Crystal record: LaSc5N6 (P-3m1)

This crystal was built from YSc5N6 (P-3m1; itself made from ScN by substitution) by replacing Y by La.

How was it computed?
Our DFT code relaxed the cell in r2SCAN, with our DFT code's soft PAW datasets, plane waves to 500 eV, Gaussian smearing of 0.1 eV. A copy was also relaxed with the hybrid HSE06 (our DFT code), PBEsol (our DFT code) and the hybrid HSE12s+SOC (our DFT code).

Computing times, on virtual CPUs of a shared AMD EPYC server
Method | k-points | One run
r2SCAN (our DFT code) | 12×12×2 | 42 s on 1 CPU
r2SCAN (VASP) | 12×12×2 | not given
PBEsol (our DFT code) | 12×12×2 | 22 s on 1 CPU
r2SCAN+SOC (our DFT code) | 12×12×2 | 80 s on 1 CPU
HSE06 (our DFT code) | 11×11×2 | 32 s on 6 CPUs
HSE12s+SOC (our DFT code) | 11×11×2 | 81 s on 16 CPUs
One run is the wall time to compute the 12-atom cell from scratch, at fixed geometry with those k-points, plus any analysis of its bands, orbitals and charges, which differs between methods.

HSE12s is a refit of the screened hybrid HSE06, with more exact exchange of half the range. The density of states is a broadened average over interpolated bands, and can be 20% or more from the value at the Fermi level itself.

Where are the atoms?
The crystal is trigonal (P-3m1). Its primitive cell in extended XYZ format, in Å:
12
Lattice="3.2598 0 0 -1.6299 2.8231 0 0 0 16.1798" pbc="T T T"
N 0 0 4.236
N 1.63 0.941 1.675
N 0 1.882 14.505
N 0 0 11.943
N 1.63 0.941 9.375
N 0 1.882 6.805
Sc 1.63 0.941 5.519
Sc 0 1.882 2.951
Sc 1.63 0.941 13.229
Sc 0 1.882 10.661
Sc 0 0 8.09
La 0 0 0

What does the calculation predict?
Band gap (eV): r2SCAN gives 0.02, HSE06 gives 0.49, PBEsol gives 0.00, HSE12s+SOC gives 0.50
Formation energy (eV/atom): r2SCAN gives −1.977, HSE06 gives −1.863, PBEsol gives −1.859
Volume per atom (Å³): r2SCAN gives 12.41, HSE06 gives 12.33, PBEsol gives 12.11, HSE12s+SOC gives 12.28
Bulk modulus (GPa): PBEsol gives 190
Density of states within 0.4 eV of E_F (states/eV per atom): PBEsol gives 0.09
Shear modulus (GPa): PBEsol gives 133
Debye temperature from elasticity (K): PBEsol gives 730
Highest phonon at Γ (cm⁻¹): PBEsol gives 612

What is known of its stability?
At 0 K, PBEsol finds no imaginary vibration in a supercell of 600 atoms.